Crystal record: Mo3Co2Si3 (Cmcm)

Mo3Co2Si3 was modelled from Ti3Co2Si3 (Cmcm; itself made from Zr3Co2Si3 by substitution) by replacing Ti by Mo.

PBE: plane-wave DFT, gave the structure
SevenNet-l3i5: machine-learned potential, relaxed for itself
r2SCAN: meta-GGA DFT, relaxed for itself

Computing times, on virtual CPUs of a shared Intel Xeon (Granite Rapids) server
Method | k-points | One run
PBE | 9×9×3 | 3.2 min on 1 CPU
r2SCAN | 9×9×3 | 2.1 min on 1 CPU
SevenNet-l3i5 | n/a | 1 s on 1 CPU
One run is the wall time to compute the 16-atom cell from scratch, at fixed geometry with those k-points, plus any analysis of its bands, orbitals and charges, which differs between methods.

The density of states is a broadened average over interpolated bands, and can be 20% or more from the value at the Fermi level itself. The properties listed below are for a state with no moment on Co.

data_Mo3Co2Si3
_symmetry_space_group_name_H-M 'Cmcm'
_symmetry_Int_Tables_number 63
_cell_length_a 3.626
_cell_length_b 9.601
_cell_length_c 12.065
_cell_angle_alpha 90
_cell_angle_beta 90
_cell_angle_gamma 90
loop_
_atom_site_label
_atom_site_fract_x
_atom_site_fract_y
_atom_site_fract_z
Si1 0 0.3894 0.0436
Si2 0 0.6567 0.25
Mo1 0 0.0607 0.1179
Mo2 0 0.365 0.25
Co1 0 0.2245 0.5868

Property | Method and value
Formation energy (eV/atom) | PBE gives −0.384, SevenNet-l3i5 gives −0.458, r2SCAN gives −0.336
Volume per atom (Å³) | PBE gives 13.13, SevenNet-l3i5 gives 13.13, r2SCAN gives 12.87
Bulk modulus (GPa) | SevenNet-l3i5 gives 220
Density of states within 0.4 eV of E_F (states/eV per atom) | PBE gives 0.80, r2SCAN gives 0.70

It has no band gap in PBE, and the states at the Fermi level are mainly Mo d and Co d.

At 0 K, SevenNet-l3i5 finds no imaginary vibration in a supercell of 64 atoms.